Relaxed structures: Bi4S3Te3

Sheets with different numbers of (100) layers were taken from layered Bi4S3Te3, stacked as in the bulk. Indices refer to the conventional cell of the ordered crystal (C2/m). Each sheet stands free in vacuum, and its atoms and in-plane lattice relaxed.

Bi4S3Te3 (C2/m), relaxed in PBE+D3(BJ) (GPAW):
{"group": "C2/m", "cell": {"a": 20.242, "b": 4.184, "c": 7.142, "beta": 94.5}, "sites": [["Bi", "4i", 0.0931, 0, 0.6738], ["Bi", "4i", 0.1015, 0.5, 0.1866], ["S", "2d", 0, 0.5, 0.5], ["S", "4i", 0.1608, 0.5, 0.8596], ["Te", "2a", 0, 0, 0], ["Te", "4i", 0.1937, 0, 0.3701]]}

A sheet of Bi4S3Te3 (C2/m), 1 layer, relaxed in PBE+D3(BJ) (GPAW):
10
Lattice="4.1646 0 0 0 7.1245 0 0 0 20.8286" pbc="T T F"
Te 0 2.353 6.488
S 2.082 5.848 7.15
Bi 2.082 1.156 8.327
Bi 0 4.651 8.54
Te 0 0 10.414
S 2.082 3.562 10.414
Bi 0 2.474 12.288
Bi 2.082 5.968 12.502
S 2.082 1.276 13.678
Te 0 4.771 14.341

A sheet of Bi4S3Te3 (C2/m), 2 layers, relaxed in PBE+D3(BJ) (GPAW):
20
Lattice="4.1723 0 0 0 7.1267 0 0 0 30.9618" pbc="T T F"
Te 0 2.361 6.477
S 2.086 5.833 7.153
Bi 2.086 1.149 8.3
Bi 0 4.646 8.55
Te 0 0.016 10.396
S 2.086 3.555 10.424
Bi 0 2.469 12.307
Bi 2.086 5.953 12.445
S 2.086 1.245 13.673
Te 0 4.805 14.324
Te 2.086 3.106 16.638
S 0 6.667 17.289
Bi 0 1.958 18.517
Bi 2.086 5.443 18.655
S 0 4.357 20.538
Te 2.086 0.769 20.566
Bi 2.086 3.266 22.412
Bi 0 6.763 22.662
S 0 2.078 23.809
Te 2.086 5.55 24.485
